Relaxed structures: HfRuGe

Biaxial strain was applied to HfRuGe in the (100) plane. Positive strain is tensile. The atoms and the rest of the lattice relaxed, so that the only stress is the imposed one.

HfRuGe (Pnma), relaxed in AM05 (VASP):
{"group": "Pnma", "cell": {"a": 6.364, "b": 4.111, "c": 7.383}, "sites": [["Ge", "4c", 0.2254, 0.75, 0.6169], ["Hf", "4c", 0.0109, 0.25, 0.8043], ["Ru", "4c", 0.1597, 0.25, 0.4421]]}

HfRuGe (Pnma), -1% biaxial strain in the (100) plane, relaxed in r2SCAN (our DFT code):
{"group": "Pnma", "cell": {"a": 6.487, "b": 4.095, "c": 7.335}, "sites": [["Ge", "4c", 0.2226, 0.75, 0.6158], ["Hf", "4c", 0.0073, 0.25, 0.8038], ["Ru", "4c", 0.1583, 0.25, 0.4403]]}

HfRuGe (Pnma), -1% biaxial strain in the (100) plane, relaxed in PBEsol (our DFT code):
{"group": "Pnma", "cell": {"a": 6.434, "b": 4.062, "c": 7.337}, "sites": [["Ge", "4c", 0.2245, 0.75, 0.6167], ["Hf", "4c", 0.0105, 0.25, 0.8053], ["Ru", "4c", 0.1579, 0.25, 0.4398]]}

HfRuGe (Pnma), -0.5% biaxial strain in the (100) plane, relaxed in r2SCAN (our DFT code):
{"group": "Pnma", "cell": {"a": 6.459, "b": 4.116, "c": 7.372}, "sites": [["Ge", "4c", 0.2226, 0.75, 0.6163], ["Hf", "4c", 0.0079, 0.25, 0.804], ["Ru", "4c", 0.1592, 0.25, 0.4412]]}

HfRuGe (Pnma), -0.5% biaxial strain in the (100) plane, relaxed in PBEsol (our DFT code):
{"group": "Pnma", "cell": {"a": 6.404, "b": 4.083, "c": 7.374}, "sites": [["Ge", "4c", 0.2246, 0.75, 0.6171], ["Hf", "4c", 0.0113, 0.25, 0.8055], ["Ru", "4c", 0.1589, 0.25, 0.4408]]}

HfRuGe (Pnma), +0.5% biaxial strain in the (100) plane, relaxed in r2SCAN (our DFT code):
{"group": "Pnma", "cell": {"a": 6.405, "b": 4.157, "c": 7.446}, "sites": [["Ge", "4c", 0.2225, 0.75, 0.6173], ["Hf", "4c", 0.0095, 0.25, 0.8048], ["Ru", "4c", 0.161, 0.25, 0.4431]]}

HfRuGe (Pnma), +0.5% biaxial strain in the (100) plane, relaxed in PBEsol (our DFT code):
{"group": "Pnma", "cell": {"a": 6.343, "b": 4.124, "c": 7.448}, "sites": [["Ge", "4c", 0.2244, 0.75, 0.6186], ["Hf", "4c", 0.0132, 0.25, 0.8067], ["Ru", "4c", 0.161, 0.25, 0.443]]}

HfRuGe (Pnma), +1% biaxial strain in the (100) plane, relaxed in r2SCAN (our DFT code):
{"group": "Pnma", "cell": {"a": 6.378, "b": 4.178, "c": 7.483}, "sites": [["Ge", "4c", 0.2223, 0.75, 0.6181], ["Hf", "4c", 0.0104, 0.25, 0.8056], ["Ru", "4c", 0.162, 0.25, 0.4442]]}

HfRuGe (Pnma), +1% biaxial strain in the (100) plane, relaxed in PBEsol (our DFT code):
{"group": "Pnma", "cell": {"a": 6.313, "b": 4.144, "c": 7.485}, "sites": [["Ge", "4c", 0.2241, 0.75, 0.6197], ["Hf", "4c", 0.0145, 0.25, 0.8078], ["Ru", "4c", 0.1622, 0.25, 0.4443]]}

HfRuGe (Pnma), +1% biaxial strain in the (100) plane, relaxed in AM05 (VASP):
{"group": "Pnma", "cell": {"a": 6.304, "b": 4.152, "c": 7.458}, "sites": [["Ge", "4c", 0.2251, 0.75, 0.6187], ["Hf", "4c", 0.013, 0.25, 0.8059], ["Ru", "4c", 0.1618, 0.25, 0.4445]]}

HfRuGe (Pnma), +1% biaxial strain in the (100) plane, other dimensions held, relaxed in r2SCAN (our DFT code):
{"group": "Pnma", "cell": {"a": 6.432, "b": 4.178, "c": 7.483}, "sites": [["Ge", "4c", 0.222, 0.75, 0.6173], ["Hf", "4c", 0.009, 0.25, 0.8044], ["Ru", "4c", 0.161, 0.25, 0.4433]]}

HfRuGe (Pnma), +1% biaxial strain in the (100) plane, other dimensions held, relaxed in PBEsol (our DFT code):
{"group": "Pnma", "cell": {"a": 6.373, "b": 4.144, "c": 7.485}, "sites": [["Ge", "4c", 0.2238, 0.75, 0.6186], ["Hf", "4c", 0.0128, 0.25, 0.8064], ["Ru", "4c", 0.161, 0.25, 0.4433]]}
